Computed properties of LiLuPtSn (F-43m)

LiLuPtSn was derived from LiLuNiSn (F-43m) by replacing Ni by Pt.

How was it computed?
The geometry is from HSE06 (420 eV cutoff) under symmetry constraints. Values from r2SCAN, the hybrid HISS+SOC and the machine-learned potential MACE-MPA-0 follow a separate relaxation.

Computing times, on virtual CPUs of a shared AMD EPYC server
Method | k-points | One run
HSE06 | 8×8×8 | 28 s on 4 CPUs
r2SCAN | 8×8×8 | 22 s on 1 CPU
r2SCAN+rVV10 | 8×8×8 | 16 s on 1 CPU
HISS+SOC | 4×4×4 | 1.8 min on 2 CPUs
MACE-MPA-0 | n/a | under 1 s on 1 CPU
One run is the wall time to compute the 4-atom cell from scratch, at fixed geometry with those k-points, plus any analysis of its bands, orbitals and charges, which differs between methods. Semilocal runs correct the energies, forces and stresses of HISS+SOC for a coarse k-mesh, and a single run's time leaves them out.

HISS is a doubly range-separated hybrid on PBE, with exact exchange only at middle range.

Where are the atoms?
The crystal is cubic (F-43m). Its primitive cell in extended XYZ format, in Å:
4
Lattice="-2.3388 -2.3388 3.3076 0 -4.6776 0 2.3388 -2.3388 3.3076" pbc="T T T"
Li 0 0 0
Pt 0 -4.678 3.308
Sn 0 -2.339 1.654
Lu 0 -7.016 4.961

What does the calculation predict?
Band gap (eV): HSE06 gives 0.99, r2SCAN gives 0.84, HISS+SOC gives 1.13
Formation energy (eV/atom): HSE06 gives −1.048, r2SCAN gives −0.985, MACE-MPA-0 gives −0.917
Volume per atom (Å³): HSE06 gives 18.09, r2SCAN gives 18.06, HISS+SOC gives 17.86, MACE-MPA-0 gives 18.23
Bulk modulus (GPa): MACE-MPA-0 gives 116
Harmonic-mean hole mass (m_e): r2SCAN gives 0.22, HISS+SOC gives 0.24
Shear modulus (GPa): MACE-MPA-0 gives 53
Debye temperature from elasticity (K): MACE-MPA-0 gives 273
Highest TO phonon at Γ (cm⁻¹): HSE06 gives 336, r2SCAN gives 333, MACE-MPA-0 gives 395

In HSE06 the gap is indirect.

What is known of its stability?
At 0 K, HSE06 finds no imaginary vibration at the zone centre.